Crystal record: BeLiVO4 (I-4)

BeLiVO4 was built from BeAgVO4 (I-4) by replacing Ag by Li.

Method
r2SCAN: meta-GGA DFT (our DFT code), gave the structure
HSE06: hybrid DFT (our DFT code), at the r2SCAN geometry
PBEsol: plane-wave DFT (VASP), relaxed for itself
HISS+SOC: hybrid DFT (our DFT code), at the r2SCAN geometry

Computing times, on virtual CPUs of a shared AMD EPYC server
Method | k-points | One run
r2SCAN (our DFT code) | 7×7×7 | 28 s on 1 CPU
PBEsol (VASP) | 7×7×7 | not given
r2SCAN+D3(BJ) (our DFT code) | 7×7×7 | 21 s on 1 CPU
r2SCAN-L (VASP) | 7×7×7 | not given
HSE06 (our DFT code) | 4×4×4 | 22 s on 1 CPU
HISS+SOC (our DFT code) | 4×4×4 | 82 s on 2 CPUs
RPA@r2SCAN (VASP) | n/a | not given
PBEsol+DMFT (w2dynamics) | 10×10×10 | not given
One run is the wall time to compute the 7-atom cell from scratch, at fixed geometry with those k-points, plus any analysis of its bands, orbitals and charges, which differs between methods. The RPA's time for a cell covers about twenty starts of its program, on the primitive cell and several k-meshes, which count as one run. DMFT's k-points and times are for primitive cells, which can have fewer atoms, and one run covers its bands and all the iterations of its loop.

HISS is a doubly range-separated hybrid on PBE, with exact exchange only at middle range.

Structure
data_BeLiVO4
_symmetry_space_group_name_H-M 'I-4'
_symmetry_Int_Tables_number 82
_cell_length_a 4.492
_cell_length_b 4.492
_cell_length_c 7.63
_cell_angle_alpha 90
_cell_angle_beta 90
_cell_angle_gamma 90
loop_
_atom_site_label
_atom_site_fract_x
_atom_site_fract_y
_atom_site_fract_z
Be1 0.5 0 0.25
O1 0.3263 0.2338 0.1236
V1 0 0 0.5
Li1 0 0 0

Li has 4 O at 2.03 Å; Be has 4 O at 1.63 Å; V has 4 O at 1.71 Å.

Properties
Band gap (eV): r2SCAN gives 4.02, HSE06 gives 5.29, PBEsol gives 3.59, HISS+SOC gives 6.05
Formation energy (eV/atom): r2SCAN gives −2.647, PBEsol gives −2.518
Volume per atom (Å³): r2SCAN gives 11.00, PBEsol gives 11.07
Mean static permittivity: r2SCAN gives 7.4, PBEsol gives 7.5
Bulk modulus (GPa): PBEsol gives 59
Harmonic-mean electron mass (m_e): r2SCAN gives 3.690, PBEsol gives 3.611
Long-wavelength refractive index: r2SCAN gives 1.83, PBEsol gives 1.89
Shear modulus (GPa): PBEsol gives 39

In r2SCAN the gap is indirect; the valence edge is mainly O p; the conduction edge is mainly V d and O p. The Bethe-Salpeter method HSE06+BSE in the program VASP has no result, as it failed a test of convergence. Dynamical mean-field theory (PBEsol+DMFT in w2dynamics; U = 5.8 eV and J = 0.64 eV on V d; a static U of 8 eV on O p) describes the paramagnet at 600 K. Such results depend on U and J, and a gap is typically 0.6 eV off. The paramagnet is an insulator, whose states are 2% V d just below the gap and 75% just above. It has a gap of about 4.2 eV and no large unscreened d moment.

Stability
At 0 K, r2SCAN finds no imaginary vibration at the zone centre. The RPA's numerical error is about 5 meV per atom in a crystal with a clear gap and 15 in one without, or at times three times that, so it doesn't resolve smaller differences. In RPA@r2SCAN (VASP), at the r2SCAN geometry, this crystal's formation energy from the elements is −2.545 eV/atom.